Relaxed structures: CsYCdBr6

In CsYCdBr6, every Br atom was replaced by Cl or I. Each began in the structure of CsYCdBr6, and the atoms and the lattice relaxed within its symmetry.

CsYCdBr6 (P312), relaxed in optB86b-vdW (VASP) (doubtful: it relaxed to a cell whose proportions differ from the given one's by over 8%):
{"group": "P312", "cell": {"a": 7.295, "c": 7.553}, "sites": [["Br", "6l", 0.3874, 0.0002, 0.7189], ["Cd", "1f", "2/3", "1/3", 0.5], ["Cs", "1a", 0, 0, 0], ["Y", "1d", "1/3", "2/3", 0.5]]}

CsYCdBr6 (P312), relaxed in vdW-DF3-opt2 (Quantum ESPRESSO) (doubtful: it relaxed to a cell whose proportions differ from the given one's by over 8%):
{"group": "P312", "cell": {"a": 7.285, "c": 7.573}, "sites": [["Br", "6l", 0.386, 0.0001, 0.7178], ["Cd", "1f", "2/3", "1/3", 0.5], ["Cs", "1a", 0, 0, 0], ["Y", "1d", "1/3", "2/3", 0.5]]}

CsYCdBr6 (P312), relaxed in r2SCAN+SOC (our DFT code):
{"group": "P312", "cell": {"a": 7.224, "c": 8.182}, "sites": [["Br", "6l", 0.371, 0.0015, 0.6975], ["Cd", "1f", "2/3", "1/3", 0.5], ["Cs", "1a", 0, 0, 0], ["Y", "1d", "1/3", "2/3", 0.5]]}

CsYCdBr6 (P312), relaxed in PBE0-1/3 (our DFT code):
{"group": "P312", "cell": {"a": 7.26, "c": 8.148}, "sites": [["Br", "6l", 0.3752, 0.0011, 0.6977], ["Cd", "1f", "2/3", "1/3", 0.5], ["Cs", "1a", 0, 0, 0], ["Y", "1d", "1/3", "2/3", 0.5]]}

CsYCdBr6 (P312), relaxed in LDA (CP2K):
{"group": "P312", "cell": {"a": 7.082, "c": 7.741}, "sites": [["Br", "6l", 0.3765, 0.0002, 0.7093], ["Cd", "1f", "2/3", "1/3", 0.5], ["Cs", "1a", 0, 0, 0], ["Y", "1d", "1/3", "2/3", 0.5]]}

CsYCdCl6 (P312), relaxed in r2SCAN (our DFT code):
{"group": "P312", "cell": {"a": 6.895, "c": 7.76}, "sites": [["Cd", "1f", "2/3", "1/3", 0.5], ["Cl", "6l", 0.3752, 0.0005, 0.6957], ["Cs", "1a", 0, 0, 0], ["Y", "1d", "1/3", "2/3", 0.5]]}

CsYCdCl6 (P312), relaxed in optB86b-vdW (VASP):
{"group": "P312", "cell": {"a": 6.929, "c": 7.276}, "sites": [["Cd", "1f", "2/3", "1/3", 0.5], ["Cl", "6l", 0.0008, 0.3871, 0.7126], ["Cs", "1a", 0, 0, 0], ["Y", "1d", "1/3", "2/3", 0.5]]}

CsYCdCl6 (P312), relaxed in vdW-DF3-opt2 (Quantum ESPRESSO):
{"group": "P312", "cell": {"a": 6.916, "c": 7.344}, "sites": [["Cd", "1f", "2/3", "1/3", 0.5], ["Cl", "6l", 0.0008, 0.3843, 0.7099], ["Cs", "1a", 0, 0, 0], ["Y", "1d", "1/3", "2/3", 0.5]]}

CsYCdCl6 (P312), relaxed in r2SCAN+SOC (our DFT code):
{"group": "P312", "cell": {"a": 6.894, "c": 7.76}, "sites": [["Cd", "1f", "2/3", "1/3", 0.5], ["Cl", "6l", 0.3752, 0.0005, 0.6957], ["Cs", "1a", 0, 0, 0], ["Y", "1d", "1/3", "2/3", 0.5]]}

CsYCdCl6 (P312), relaxed in PBE0-1/3 (our DFT code):
{"group": "P312", "cell": {"a": 6.929, "c": 7.732}, "sites": [["Cd", "1f", "2/3", "1/3", 0.5], ["Cl", "6l", 0.0002, 0.3786, 0.6955], ["Cs", "1a", 0, 0, 0], ["Y", "1d", "1/3", "2/3", 0.5]]}

CsYCdCl6 (P312), relaxed in LDA (CP2K):
{"group": "P312", "cell": {"a": 6.787, "c": 7.227}, "sites": [["Cd", "1f", "2/3", "1/3", 0.5], ["Cl", "6l", 0.0014, 0.388, 0.7128], ["Cs", "1a", 0, 0, 0], ["Y", "1d", "1/3", "2/3", 0.5]]}

CsYCdI6 (P312), relaxed in PBEsol (our DFT code):
{"group": "P312", "cell": {"a": 7.65, "c": 8.622}, "sites": [["Cd", "1f", "2/3", "1/3", 0.5], ["Cs", "1a", 0, 0, 0], ["I", "6l", 0.3671, 0.0031, 0.7008], ["Y", "1d", "1/3", "2/3", 0.5]]}

CsYCdI6 (P312), relaxed in optB86b-vdW (VASP) (doubtful: it relaxed to a cell whose proportions differ from the given one's by over 8%):
{"group": "P312", "cell": {"a": 7.826, "c": 8.041}, "sites": [["Cd", "1f", "2/3", "1/3", 0.5], ["Cs", "1a", 0, 0, 0], ["I", "6l", 0.3826, 0.0016, 0.721], ["Y", "1d", "1/3", "2/3", 0.5]]}

CsYCdI6 (P312), relaxed in vdW-DF3-opt2 (Quantum ESPRESSO) (doubtful: it relaxed to a cell whose proportions differ from the given one's by over 8%):
{"group": "P312", "cell": {"a": 7.82, "c": 8.065}, "sites": [["Cd", "1f", "2/3", "1/3", 0.5], ["Cs", "1a", 0, 0, 0], ["I", "6l", 0.3812, 0.0015, 0.7199], ["Y", "1d", "1/3", "2/3", 0.5]]}

CsYCdI6 (P312), relaxed in r2SCAN+SOC (our DFT code):
{"group": "P312", "cell": {"a": 7.765, "c": 8.779}, "sites": [["Cd", "1f", "2/3", "1/3", 0.5], ["Cs", "1a", 0, 0, 0], ["I", "6l", 0.3662, 0.0025, 0.6988], ["Y", "1d", "1/3", "2/3", 0.5]]}

CsYCdI6 (P312), relaxed in PBE0-1/3 (our DFT code):
{"group": "P312", "cell": {"a": 7.78, "c": 8.745}, "sites": [["Cd", "1f", "2/3", "1/3", 0.5], ["Cs", "1a", 0, 0, 0], ["I", "6l", 0.3703, 0.0025, 0.6987], ["Y", "1d", "1/3", "2/3", 0.5]]}

CsYCdI6 (P312), relaxed in HSE06 (VASP):
{"group": "P312", "cell": {"a": 7.81, "c": 8.723}, "sites": [["Cd", "1f", "2/3", "1/3", 0.5], ["Cs", "1a", 0, 0, 0], ["I", "6l", 0.3715, 0.0016, 0.6999], ["Y", "1d", "1/3", "2/3", 0.5]]}

CsYCdI6 (P312), relaxed in LDA (CP2K):
{"group": "P312", "cell": {"a": 7.59, "c": 8.313}, "sites": [["Cd", "1f", "2/3", "1/3", 0.5], ["Cs", "1a", 0, 0, 0], ["I", "6l", 0.3698, 0.0018, 0.7087], ["Y", "1d", "1/3", "2/3", 0.5]]}

CsYCdCl6 (P312), held on the lattice of CsYCdBr6, relaxed in r2SCAN (our DFT code):
{"group": "P312", "cell": {"a": 7.224, "c": 8.181}, "sites": [["Cd", "1f", "2/3", "1/3", 0.5], ["Cl", "6l", 0.0014, 0.3864, 0.6819], ["Cs", "1a", 0, 0, 0], ["Y", "1d", "1/3", "2/3", 0.5]]}

CsYCdCl6 (P312), held on the lattice of CsYCdBr6, relaxed in PBEsol (our DFT code):
{"group": "P312", "cell": {"a": 7.16, "c": 8.019}, "sites": [["Cd", "1f", "2/3", "1/3", 0.5], ["Cl", "6l", 0.0013, 0.3888, 0.685], ["Cs", "1a", 0, 0, 0], ["Y", "1d", "1/3", "2/3", 0.5]]}

CsYCdCl6 (P312), held on the lattice of CsYCdBr6, relaxed in optB86b-vdW (VASP) (doubtful: it relaxed to a cell whose proportions differ from the given one's by over 8%):
{"group": "P312", "cell": {"a": 7.292, "c": 7.566}, "sites": [["Cd", "1f", "2/3", "1/3", 0.5], ["Cl", "6l", 0.0032, 0.3918, 0.697], ["Cs", "1a", 0, 0, 0], ["Y", "1d", "1/3", "2/3", 0.5]]}

CsYCdCl6 (P312), held on the lattice of CsYCdBr6, relaxed in vdW-DF3-opt2 (Quantum ESPRESSO) (doubtful: it relaxed to a cell whose proportions differ from the given one's by over 8%):
{"group": "P312", "cell": {"a": 7.287, "c": 7.564}, "sites": [["Cd", "1f", "2/3", "1/3", 0.5], ["Cl", "6l", 0.0032, 0.3909, 0.6965], ["Cs", "1a", 0, 0, 0], ["Y", "1d", "1/3", "2/3", 0.5]]}

CsYCdCl6 (P312), held on the lattice of CsYCdBr6, relaxed in r2SCAN+SOC (our DFT code):
{"group": "P312", "cell": {"a": 7.224, "c": 8.182}, "sites": [["Cd", "1f", "2/3", "1/3", 0.5], ["Cl", "6l", 0.0014, 0.3864, 0.6819], ["Cs", "1a", 0, 0, 0], ["Y", "1d", "1/3", "2/3", 0.5]]}

CsYCdCl6 (P312), held on the lattice of CsYCdBr6, relaxed in PBE0-1/3 (our DFT code):
{"group": "P312", "cell": {"a": 7.26, "c": 8.142}, "sites": [["Cd", "1f", "2/3", "1/3", 0.5], ["Cl", "6l", 0.0022, 0.3907, 0.682], ["Cs", "1a", 0, 0, 0], ["Y", "1d", "1/3", "2/3", 0.5]]}

CsYCdCl6 (P312), held on the lattice of CsYCdBr6, relaxed in HSE06 (VASP):
{"group": "P312", "cell": {"a": 7.281, "c": 8.125}, "sites": [["Cd", "1f", "2/3", "1/3", 0.5], ["Cl", "6l", 0.0032, 0.3914, 0.683], ["Cs", "1a", 0, 0, 0], ["Y", "1d", "1/3", "2/3", 0.5]]}

CsYCdCl6 (P312), held on the lattice of CsYCdBr6, relaxed in LDA (CP2K):
{"group": "P312", "cell": {"a": 7.064, "c": 7.809}, "sites": [["Cd", "1f", "2/3", "1/3", 0.5], ["Cl", "6l", 0.0031, 0.3869, 0.6898], ["Cs", "1a", 0, 0, 0], ["Y", "1d", "1/3", "2/3", 0.5]]}
